Relaxed structures: CoNi2Al4

Films of CoNi2Al4 were cut with (001) or (100) faces. Each has the bulk's composition, and bare surfaces. Indices refer to the conventional cell of the ordered crystal (C2/m). The in-plane lattice was held at the bulk's, and all atoms relaxed.

The (001) surface of CoNi2Al4 (C2/m), 12.4 Å film, relaxed in r2SCAN (VASP):
14
Lattice="3.1189 0 0 -1.5594 4.3964 0 0 0 24.4356" pbc="T T F"
Ni 1.559 3.062 6.604
Al 1.559 0.52 7.105
Al 0 2.467 8.215
Co 1.559 4.169 9.143
Al 1.559 1.417 10.07
Al 0 3.39 10.958
Ni 0 0.742 11.779
Ni 1.559 2.57 12.657
Al 0 4.318 13.477
Al 0 1.894 14.365
Co 1.559 3.539 15.293
Al 1.559 0.844 16.221
Al 0 2.792 17.331
Ni 0 0.25 17.831

The (001) surface of CoNi2Al4 (C2/m), 12.4 Å film, relaxed in PBEsol (VASP):
14
Lattice="3.1391 0 0 -1.5696 4.3889 0 0 0 24.4356" pbc="T T F"
Ni 1.57 3.037 6.616
Al 1.57 0.506 7.087
Al 0 2.454 8.223
Co 1.57 4.153 9.152
Al 1.57 1.406 10.075
Al 0 3.378 10.962
Ni 0 0.742 11.785
Ni 1.57 2.564 12.651
Al 0 4.317 13.473
Al 0 1.9 14.361
Co 1.57 3.542 15.283
Al 1.57 0.853 16.213
Al 0 2.8 17.349
Ni 0 0.269 17.82

The (100) surface of CoNi2Al4 (C2/m), 8.7 Å film, relaxed in r2SCAN (VASP):
14
Lattice="3.1189 0 0 0 6.2303 0 0 0 20.8611" pbc="T T F"
Al 0 4.29 6.553
Ni 1.559 5.979 7.117
Al 0 1.614 7.506
Co 1.559 3.512 8.284
Al 0 5.443 8.878
Ni 1.559 1.007 9.471
Al 0 2.721 9.963
Al 1.559 4.658 10.898
Ni 0 0.142 11.39
Al 1.559 1.936 11.983
Co 0 3.867 12.577
Al 1.559 5.765 13.355
Ni 0 1.4 13.744
Al 1.559 3.089 14.308

The (100) surface of CoNi2Al4 (C2/m), 8.7 Å film, relaxed in PBEsol (VASP):
14
Lattice="3.1391 0 0 0 6.2178 0 0 0 20.8611" pbc="T T F"
Al 0 4.287 6.562
Ni 1.57 5.974 7.134
Al 0 1.62 7.498
Co 1.57 3.515 8.295
Al 0 5.442 8.889
Ni 1.57 1.01 9.476
Al 0 2.718 9.958
Al 1.57 4.646 10.903
Ni 0 0.137 11.385
Al 1.57 1.922 11.972
Co 0 3.849 12.566
Al 1.57 5.744 13.363
Ni 0 1.391 13.727
Al 1.57 3.077 14.299
